Computed properties of Ca4BiTe2Br (P2)

This crystal was derived from Ca4BiTe2Br (I4/mmm) by rearranging the Te and Bi atoms into a pattern of space group P2.

Structure relaxed by HSE06 in the program VASP. Relaxed separately: r2SCAN (VASP) and the machine-learned potential PET-OMat-S+D3(BJ).

Computing times, on virtual CPUs of a shared Intel Xeon server
Method | k-points | One run
HSE06 (VASP) | 2×2×2 | 5.5 min on 16 CPUs
r2SCAN (VASP) | 4×4×3 | 3.9 min on 6 CPUs
r2SCANh (VASP) | 2×2×2 | 3.5 min on 16 CPUs
PET-OMat-S+D3(BJ) | n/a | under 1 s on 1 CPU
One run is the wall time to compute the 16-atom cell from scratch, at fixed geometry with those k-points, plus any analysis of its bands, orbitals and charges, which differs between methods. Semilocal runs correct the energies, forces and stresses of HSE06 (VASP) for a coarse k-mesh, and a single run's time leaves them out.

Spin-orbit coupling is left out of the properties listed below, though the crystal holds Bi and Te. The formation energy's elemental references include the Br2 molecule. The HSE06 k-mesh is coarse, which can put its gap about 0.05 eV off.

Property | HSE06 | r2SCAN | PET-OMat-S+D3(BJ)
Band gap (eV) | 1.67 | 1.30 | n/a
Formation energy (eV/atom) | −1.635 | −1.736 | −1.546
Volume per atom (Å³) | 32.49 | 32.41 | 31.08
Bulk modulus (GPa) | n/a | n/a | 38

In HSE06 the gap is direct in this ordered cell; the valence edge is mainly Bi p and Te p; the conduction edge is mainly Ca d. PBEsol in the program VASP disagrees on the band gap, giving 0.82 eV.

At 0 K, PET-OMat-S+D3(BJ) finds no imaginary vibration at the zone centre. In HSE06 another ordering, of space group I4/mmm, lies 9 meV/atom lower.

The crystal is monoclinic (P2). Its primitive cell in fractional coordinates:
a, b, c = 7.831, 7.816, 9.019 Å; α, β, γ = 90°, 90°, 70.32°
Ca 0.2539 0.745 0.7463
Ca 0.7494 0.2585 0.2539
Ca 0.7461 0.255 0.7463
Ca 0.2506 0.7415 0.2539
Ca 0.7585 0.7507 0.0035
Ca 0.2539 0.2608 0.496
Ca 0.2415 0.2493 0.0035
Ca 0.7461 0.7392 0.496
Br 0.5 0.5 0.9943
Br 0 0 0.5077
Te 0 0.5 0.7523
Te 0.5 0 0.2465
Te 0.5 0 0.7533
Te 0 0 0.9961
Bi 0 0.5 0.2476
Bi 0.5 0.5 0.5028